Monoclinic Li4CdN2 from first principles

This crystal was built from Li4ZnN2 (R-3m) by replacing Zn by Cd.

Method
VASP relaxed the cell in r2SCAN, with PBE PAW potentials (Li_sv, N, Cd), a 520 eV cutoff, Gaussian smearing of 0.02 eV. That geometry also served for the hybrid HSE06 (VASP). A copy was also relaxed with PBEsol (VASP).

Computing times, on virtual CPUs of a shared Intel Xeon server
Method | k-points | One run
r2SCAN (VASP) | 8×8×8 | 3.7 min on 1 CPU
PBEsol (VASP) | 8×8×8 | 43 s on 1 CPU
MN15-L (VASP) | 8×8×8 | 16 min on 2 CPUs
r2SCAN+D4 (VASP) | 8×8×8 | 2.7 min on 2 CPUs
PBE0-1/3 (VASP) | 5×5×5 | 3 min on 16 CPUs
HSE06 (VASP) | 4×4×4 | 2.2 min on 8 CPUs
HSE06+BSE (VASP) | 9×9×9 | 1.7 h on 16 CPUs
One run is the wall time to compute the 7-atom cell from scratch, at fixed geometry with those k-points, plus any analysis of its bands, orbitals and charges, which differs between methods. Semilocal runs correct the energies, forces and stresses of HSE06 (VASP) for a coarse k-mesh, and a single run's time leaves them out. The time of a method with +BSE in its name includes its semilocal bands and screening, but not the run whose gap it borrows.

To within 0.02 Å, the relaxed crystal has the higher symmetry R-3m. In a test of crystals so near a higher symmetry, about one in twenty had stopped over 1 meV per atom short of its minimum. Optical values are for the mean permittivity over polarisations, from direct transitions, broadened by 0.1 eV or more, and lack excitons, local fields and phonons. They have a k-mesh of their own (12×12×12), which can leave them a few per cent off. For HSE06 they come from the transitions of r2SCAN, all moved by the difference between the direct gaps, which can jump by a few tenths of an eV where that gap changes its k-point or its bands. The onset of absorption is not the band gap. In tests on known crystals, it was typically 23% too low in PBEsol and 8% too low in r2SCAN, but 9% too high with the hybrid HSE06. In tests on transparent crystals, the index at 589 nm was typically 11% too high in PBEsol and 6% too high in r2SCAN, and 3 or 4% off with the hybrid HSE06. The HSE06 k-mesh is coarse, which can put its gap about 0.05 eV off.

Structure
The crystal is monoclinic, C2/m (No. 12), with a = 6.226 Å, b = 3.595 Å, c = 7.158 Å, β = 106.8°. Its sites are Li 4i (0.199, 0, 0.599), 4i (0.425, 0, 0.275); N 4i (0.102, 0, 0.304); Cd 2a (0, 0, 0).

Properties
Property | Method and value
Band gap (eV) | r2SCAN gives 0.89, HSE06 gives 1.44, PBEsol gives 0.59
Formation energy (eV/atom) | r2SCAN gives −0.391, PBEsol gives −0.327
Volume per atom (Å³) | r2SCAN gives 10.95, PBEsol gives 10.90
Onset of strong absorption (10 per μm), in eV | r2SCAN gives 2.23, HSE06 gives 2.87, PBEsol gives 1.96
Reflectance at 589 nm (%) | r2SCAN gives 28.5, HSE06 gives 21.3, PBEsol gives 32.4
Refractive index at 589 nm | r2SCAN gives 3.27, HSE06 gives 2.72, PBEsol gives 3.48

In r2SCAN the gap is indirect; the valence edge is mainly N p. PBE0-1/3 typically makes a semiconductor's gap 1.1 eV too wide. The hybrid PBE0-1/3 in the program VASP disagrees on the band gap, giving 2.72 eV. Local-orbital LDA in the program SIESTA disagrees on the formation energy, giving −0.615 eV/atom.

Stability
At 0 K, PBEsol finds no imaginary vibration at the zone centre.